Relaxed structures: HgRu2P

Superlattices of HgRu2P and CdRu2P were built with (001) interfaces. Each has n planes of Hg and then n of Cd, and n was varied. Indices refer to the conventional cell of the ordered crystal (Cmcm). Each stands free: its atoms and lattice relaxed, so the two kinds of layer share one in-plane lattice. The two pure crystals are given unstrained, in the same structure.

CdHgRu4P2 (Amm2), 1 + 1 superlattice, relaxed in PBEsol (VASP):
{"group": "Amm2", "cell": {"a": 6.007, "b": 3.036, "c": 13.224}, "sites": [["Cd", "2b", 0.5, 0, 0.9926], ["Hg", "2a", 0, 0, 0.0079], ["P", "2a", 0, 0, 0.7847], ["P", "2b", 0.5, 0, 0.2155], ["Ru", "4c", 0.2481, 0, 0.6546], ["Ru", "4c", 0.2503, 0, 0.3451]]}

CdHgRu4P2 (C2/m), 2 + 2 superlattice, relaxed in PBEsol (VASP):
{"group": "C2/m", "cell": {"a": 13.196, "b": 3.044, "c": 12.014, "beta": 90.13}, "sites": [["Cd", "4i", 0.0069, 0, 0.3764], ["Hg", "4i", 0.0088, 0, 0.873], ["P", "4i", 0.2146, 0, 0.1249], ["P", "4i", 0.2156, 0, 0.6248], ["Ru", "4i", 0.1542, 0.5, 0.2498], ["Ru", "4i", 0.1542, 0.5, 0.4996], ["Ru", "4i", 0.1553, 0.5, 0.9989], ["Ru", "4i", 0.1555, 0.5, 0.7505]]}
